NaPt2Te3 (R-3m)

This crystal was built from RbPt2Se3 (R-3m) by replacing Rb by Na, then replacing Se by Te.

Our DFT code relaxed the cell in HSE06, with our DFT code's soft PAW datasets, plane waves to 420 eV, Gaussian smearing of 0.02 eV. That geometry also served for G0W0@HSE06 (VASP). A copy was also relaxed with r2SCAN (our DFT code).

Computing times, on virtual CPUs of a shared AMD EPYC server
Method | k-points | One run
HSE06 (our DFT code) | 5×5×5 | 52 s on 8 CPUs
r2SCAN (our DFT code) | 5×5×5 | 81 s on 1 CPU
r2SCAN+SOC (our DFT code) | 5×5×5 | 76 s on 8 CPUs
TASK (GPAW) | 5×5×5 | not given
r2SCAN0 (VASP) | 2×2×2 | not given
G0W0@HSE06 (VASP) | 2×2×2 | not given
evGW0@r2SCAN (VASP) | 2×2×2 | not given
One run is the wall time to compute the 12-atom cell from scratch, at fixed geometry with those k-points, plus any analysis of its bands, orbitals and charges, which differs between methods. Semilocal runs correct the energies, forces and stresses of r2SCAN0 (VASP) for a coarse k-mesh, and a single run's time leaves them out.

The G0W0@HSE06 gap is rough, as its basis and k-mesh aren't fully converged. Spin-orbit coupling is left out of the properties listed below, though the crystal holds Pt and Te.

Method | Band gap (eV) | Formation energy (eV/atom) | Volume per atom (Å³) | Harmonic-mean electron mass (m_e)
HSE06 | 0.80 | −0.674 | 28.38 | n/a
G0W0@HSE06 | 1.04 | n/a | n/a | n/a
r2SCAN | 0.45 | −0.590 | 28.22 | 0.259

The self-consistent evGW0@r2SCAN in the program VASP gives a band gap of 0.95 eV. The machine-learned potential PET-OMAD-S+D3(BJ) disagrees on the volume per atom, giving 24.64 Å³. LDA in the program VASP disagrees on the band gap, giving 0.00 eV.

At 0 K, HSE06 finds no imaginary vibration at the zone centre, though the machine-learned potential PET-OMAD-S+D3(BJ) finds a vibration that is very soft or unstable.

The crystal is trigonal (R-3m). Its primitive cell in extended XYZ format, in Å:
12
Lattice="3.971 2.2926 6.2343 -3.971 2.2926 6.2343 0 -4.5853 6.2343" pbc="T T T"
Te 1.945 -1.123 11.165
Te -1.945 1.123 7.538
Te 0 2.246 11.165
Te 0 -2.246 7.538
Te -1.945 -1.123 11.165
Te 1.945 1.123 7.538
Na 0 0 4.185
Na 0 0 14.518
Pt 0 0 0
Pt 0 2.293 6.234
Pt -1.985 -1.146 6.234
Pt 1.985 -1.146 6.234